Relaxed structures: In2Ga3PAs4

In In2Ga3PAs4, one In atom in 6 (next to 3 As and 1 P) was replaced by Al, Cd or Sn. All runs used one cell of 30 atoms, in which the atoms and the lattice relaxed.

Al substituting for In (next to 3 As and 1 P) in In2Ga3PAs4 (Cm), 1 in 6, relaxed in r2SCAN:
30
Lattice="6.7721 -6.1036 0.0035 6.7721 6.1036 0.0035 -4.9206 0 8.698" pbc="T T T"
Ga 6.744 -2.048 0.128
Ga -0.028 0.013 0.125
Ga 6.678 2.035 0.131
As 9.21 -2.14 0.33
As 2.438 0.106 0.327
As 9.14 2.035 0.271
In 3.152 -2.017 1.67
In 9.924 -0.018 1.674
Al 3.152 2.035 1.666
P 5.644 -2.033 2.229
P -1.128 -0.001 2.225
P 5.501 2.035 2.21
Ga 6.196 -4.069 3.403
Ga 6.118 0.012 3.419
Ga 6.118 4.058 3.419
As 1.843 2.035 3.748
As 1.741 -2.054 3.866
As 8.513 0.019 3.87
In 2.469 -4.069 5.324
In 2.437 0.01 5.277
In 2.437 4.059 5.277
As 5.091 -4.069 5.609
As 5.039 -0.015 5.632
As 5.039 4.084 5.632
Ga 5.578 -2.045 6.938
Ga -1.194 0.01 6.935
Ga 5.546 2.035 6.91
As 1.14 -4.069 7.591
As 1.173 -0.007 7.581
As 1.173 4.076 7.581

Al substituting for In (next to 3 As and 1 P) in In2Ga3PAs4 (Cm), 1 in 6, relaxed in PBEsol:
30
Lattice="6.7546 -6.0889 0.004 6.7546 6.0889 0.004 -4.9073 0 8.6763" pbc="T T T"
Ga 6.726 -2.042 0.13
Ga -0.029 0.013 0.126
Ga 6.661 2.03 0.135
As 9.185 -2.134 0.329
As 2.431 0.104 0.325
As 9.119 2.03 0.273
In 3.148 -2.011 1.666
In 9.902 -0.018 1.67
Al 3.152 2.03 1.663
P 5.628 -2.028 2.225
P -1.127 -0.002 2.221
P 5.492 2.03 2.209
Ga 6.176 -4.059 3.392
Ga 6.101 0.011 3.408
Ga 6.101 4.048 3.408
As 1.837 2.03 3.741
As 1.739 -2.049 3.856
As 8.494 0.019 3.86
In 2.462 -4.059 5.314
In 2.429 0.01 5.266
In 2.429 4.049 5.266
As 5.076 -4.059 5.594
As 5.024 -0.015 5.616
As 5.024 4.074 5.616
Ga 5.563 -2.039 6.919
Ga -1.192 0.009 6.915
Ga 5.531 2.03 6.89
As 1.137 -4.059 7.574
As 1.171 -0.007 7.564
As 1.171 4.066 7.564

Cd substituting for In (next to 3 As and 1 P) in In2Ga3PAs4 (Cm), 1 in 6, relaxed in r2SCAN:
30
Lattice="6.8316 -6.098 0.0142 6.8316 6.098 0.0142 -4.95 0 8.7249" pbc="T T T"
Ga 6.781 -2.023 0.125
Ga -0.05 -0.009 0.111
Ga 6.775 2.033 0.146
As 9.222 -2.066 0.273
As 2.39 0.033 0.259
As 9.243 2.033 0.269
In 3.19 -2.003 1.675
In 10.021 -0.029 1.69
Cd 3.259 2.033 1.709
P 5.692 -2.027 2.246
P -1.139 -0.005 2.231
P 5.721 2.033 2.255
Ga 6.24 0.013 3.433
Ga 6.24 4.052 3.433
Ga 6.229 -4.065 3.454
As 1.8 -2.016 3.897
As 8.632 -0.017 3.911
As 1.782 2.033 3.862
In 2.479 -4.065 5.347
In 2.473 0.034 5.353
In 2.473 4.032 5.353
As 5.088 -4.065 5.645
As 5.098 0.006 5.631
As 5.098 4.06 5.631
Ga -1.233 -0.006 6.941
Ga 5.63 2.033 6.939
Ga 5.599 -2.027 6.956
As 1.157 -4.065 7.621
As 1.14 0.007 7.622
As 1.14 4.058 7.622

Cd substituting for In (next to 3 As and 1 P) in In2Ga3PAs4 (Cm), 1 in 6, relaxed in PBEsol:
30
Lattice="6.8109 -6.0815 0.0131 6.8109 6.0815 0.0131 -4.9365 0 8.6949" pbc="T T T"
Ga 6.763 -2.017 0.127
Ga -0.048 -0.01 0.114
Ga 6.756 2.027 0.146
As 9.199 -2.072 0.28
As 2.388 0.044 0.267
As 9.217 2.027 0.268
In 3.183 -1.997 1.666
In 9.994 -0.03 1.679
Cd 3.256 2.027 1.703
P 5.672 -2.022 2.238
P -1.139 -0.005 2.225
P 5.694 2.027 2.246
Ga 6.207 -4.054 3.437
Ga 6.218 0.012 3.416
Ga 6.218 4.042 3.416
As 1.782 2.027 3.835
As 1.795 -2.01 3.881
As 8.606 -0.017 3.894
In 2.471 -4.054 5.33
In 2.462 0.036 5.334
In 2.462 4.018 5.334
As 5.072 -4.054 5.624
As 5.078 0.005 5.608
As 5.078 4.049 5.608
Ga 5.579 -2.02 6.93
Ga -1.232 -0.007 6.917
Ga 5.613 2.027 6.911
As 1.154 -4.054 7.596
As 1.136 0.007 7.596
As 1.136 4.047 7.596

Sn substituting for In (next to 3 As and 1 P) in In2Ga3PAs4 (Cm), 1 in 6, relaxed in r2SCAN:
30
Lattice="6.8508 -6.1518 0.0065 6.8508 6.1518 0.0065 -4.9741 0 8.7594" pbc="T T T"
Ga 6.768 -2.06 0.124
Ga 13.619 0.009 0.13
Ga 6.797 2.051 0.113
As 9.26 -2.028 0.247
As 2.409 -0.022 0.241
As 9.268 2.051 0.261
In 3.198 -2.064 1.698
In 10.049 0.014 1.705
Sn 3.185 2.051 1.684
P -1.144 0.003 2.245
P 5.706 -2.053 2.252
P 5.739 2.051 2.251
Ga 6.213 -4.101 3.441
Ga 6.233 -0.015 3.455
Ga 6.233 4.116 3.455
As 1.784 -2.053 3.904
As 8.635 0.003 3.91
As 1.77 2.051 3.929
In 2.48 -4.101 5.359
In 2.491 -0.02 5.365
In 2.491 4.121 5.365
As 5.108 -4.101 5.653
As 5.114 0 5.66
As 5.114 4.101 5.66
Ga 5.653 -2.058 6.94
Ga -1.198 0.007 6.934
Ga 5.638 2.051 6.958
As 1.159 -4.101 7.641
As 1.165 0 7.649
As 1.165 4.102 7.649

Sn substituting for In (next to 3 As and 1 P) in In2Ga3PAs4 (Cm), 1 in 6, relaxed in PBEsol:
30
Lattice="6.8303 -6.1365 0.0054 6.8303 6.1365 0.0054 -4.9605 0 8.7364" pbc="T T T"
Ga 6.75 -6.125 0.127
Ga 6.75 -2.057 0.127
Ga 6.773 2.045 0.115
As 9.238 -2.018 0.246
As 2.407 -0.028 0.241
As 9.239 2.045 0.262
In 3.194 -2.062 1.697
In 10.024 0.017 1.702
Sn 3.174 2.045 1.675
P 5.688 -2.049 2.246
P -1.142 0.003 2.241
P 5.707 2.045 2.245
Ga 6.193 -4.091 3.425
Ga 6.204 -0.015 3.441
Ga 6.204 4.106 3.441
As 1.774 -2.052 3.891
As 8.605 0.007 3.896
As 1.769 2.045 3.916
In 2.474 -4.091 5.346
In 2.482 -0.024 5.348
In 2.482 4.115 5.348
As 5.095 -4.091 5.634
As 5.095 -0.001 5.645
As 5.095 4.092 5.645
Ga 5.641 -2.053 6.918
Ga -1.19 0.008 6.913
Ga 5.618 2.045 6.937
As 1.156 -4.091 7.621
As 1.167 -0.003 7.628
As 1.167 4.093 7.628
